Tetragonal Li8Cu from first principles

This crystal was derived from Au8Ag (I4/mmm) by replacing Au by Li, then replacing Ag by Cu.

The geometry is from r2SCAN (VASP, 520 eV cutoff) under symmetry constraints. Values from the machine-learned potential PET-OMat-S follow a separate relaxation.

Computing times, on virtual CPUs of a shared Intel Xeon server
Method | k-points | One run
r2SCAN (VASP) | 8×8×8 | not given
SCAN (GPAW) | 8×8×8 | 11 min on 2 CPUs
PET-OMat-S | n/a | under 1 s on 1 CPU
One run is the wall time to compute the 9-atom cell from scratch, at fixed geometry with those k-points, plus any analysis of its bands, orbitals and charges, which differs between methods.

Optical values are for the mean permittivity over polarisations, from direct transitions, broadened by 0.1 eV or more, and lack excitons, local fields and phonons. They have a k-mesh of their own (12×12×12), which can leave them a few per cent off. Free electrons have Gaussian fillings of 0.2 eV here, and an assumed damping of 0.1 eV. In tests on known metals, the reflectance of orange or red light was typically 5 points off, but up to 30 in coloured ones such as copper and gold. A good reflector's index mostly follows from the damping, and can be several times off. In tests on known crystals, the index and extinction at 193 nm were typically 0.1 off, and at times 0.6. The density of states is a broadened average over interpolated bands, and can be 20% or more from the value at the Fermi level itself.

{"space_group": "I4/mmm (No. 139)", "abc_angstrom": [8.739, 8.739, 4.177], "angles": [90, 90, 90], "sites": [["Cu", "2a", 0, 0, 0], ["Li", "8h", 0.3452, 0.3452, 0], ["Li", "8i", 0, 0.318, 0]]}

Property | r2SCAN | PET-OMat-S
Formation energy (eV/atom) | 0.027 | 0.004
Volume per atom (Å³) | 17.72 | 17.50
Reflectance at 589 nm (%) | 91.8 | n/a
Refractive index at 589 nm | 0.24 | n/a
Extinction coefficient at 193 nm | 0.82 | n/a
Bulk modulus (GPa) | n/a | 17
Density of states at E_F (states/eV per atom) | 0.44 | n/a
Highest phonon at Γ (cm⁻¹) | n/a | 369

It has no band gap in r2SCAN, and the states at the Fermi level are mainly Cu p, Li p, Cu d and Li s.

At 0 K, local-orbital AM05 in the program SIESTA finds no imaginary vibration at the zone centre. In r2SCAN it is unstable against its elements.